Crystal record: Au2CuSn (P4mm)

Au2CuSn was derived from In2CuSn (Pm; itself made from In by substitution) by replacing In by Au.

Structure relaxed by PBEsol in the program VASP. Relaxed separately: the machine-learned potential PET-MAD-S 1.6.

Computing times, on virtual CPUs of a shared server
Method | k-points | One run
PBEsol (VASP) | 11×11×4 | not given
r2SCAN (GPAW) | 11×11×4 | 2.5 min on 4 CPUs
PET-MAD-S 1.6 | n/a | under 1 s on 1 CPU
One run is the wall time to compute the 4-atom cell from scratch, at fixed geometry with those k-points, plus any analysis of its bands, orbitals and charges, which differs between methods.

The cell's proportions changed by 77% as it relaxed. The density of states is a broadened average over interpolated bands, and can be 20% or more from the value at the Fermi level itself. In a related crystal, the mean Fermi velocity still moved on a denser k-mesh. The Fermi velocity is from interpolated bands, which at times puts it 10 to 20% too low.

Formation energy (eV/atom): PBEsol gives −0.047, PET-MAD-S 1.6 gives 0.037
Volume per atom (Å³): PBEsol gives 17.33, PET-MAD-S 1.6 gives 17.87
Bulk modulus (GPa): PET-MAD-S 1.6 gives 97
Density of states at E_F (states/eV per atom): PBEsol gives 0.28
Mean Fermi velocity (10⁵ m/s): PBEsol gives 9.4

It has no band gap in PBEsol.

At 0 K, PET-MAD-S 1.6 finds no imaginary vibration in a supercell of 32 atoms.

The crystal is tetragonal (P4mm). Its primitive cell in extended XYZ format, in Å:
4
Lattice="3.5528 0 0.0634 0 3.5534 0 -0.0977 0 5.4877" pbc="T T T"
Cu 1.754 1.777 1.291
Au 3.551 0 0.168
Au 1.703 1.777 4.135
Sn -0.049 0 2.764